Li3Ag3PAs (P3m1)

This crystal was derived from Li3Cu3PAs (P3m1; itself made from Li3P by substitution) by replacing Cu by Ag.

How was it computed?
PBEsol: plane-wave DFT, gave the structure
MACE-MPA-0: machine-learned potential, relaxed for itself

Computing times, on virtual CPUs of a shared Intel Xeon (Granite Rapids) server
Method | k-points | One run
PBEsol | 10×10×5 | 94 s on 1 CPU
r2SCAN+rVV10 | 10×10×5 | 66 s on 1 CPU
MACE-MPA-0 | n/a | under 1 s on 1 CPU
One run is the wall time to compute the 8-atom cell from scratch, at fixed geometry with those k-points, plus any analysis of its bands, orbitals and charges, which differs between methods.

A machine-learned potential finds that this structure, once disturbed, distorts and gains at least 14 meV per atom. The density of states is a broadened average over interpolated bands, and can be 20% or more from the value at the Fermi level itself. The formation energy's elemental references include orthorhombic P.

Where are the atoms?
The crystal is trigonal, P3m1 (No. 156), with a = 4.387 Å, c = 7.817 Å. Its sites are Li 1a (0, 0, 0.286), 1c (2/3, 1/3, 0.086), 1b (1/3, 2/3, 0.904); P 1c (2/3, 1/3, 0.758); Ag 1a (0, 0, 0.744), 1b (1/3, 2/3, 0.566), 1c (2/3, 1/3, 0.424); As 1b (1/3, 2/3, 0.231).

What is known of its stability?
At 0 K, MACE-MPA-0 finds a vibration that is very soft or unstable.

What does the calculation predict?
Property | PBEsol | MACE-MPA-0
Formation energy (eV/atom) | −0.325 | −0.313
Volume per atom (Å³) | 16.28 | 17.21
Bulk modulus (GPa) | n/a | 55
Density of states at E_F (states/eV per atom) | 0.05 | n/a

It has no band gap in PBEsol.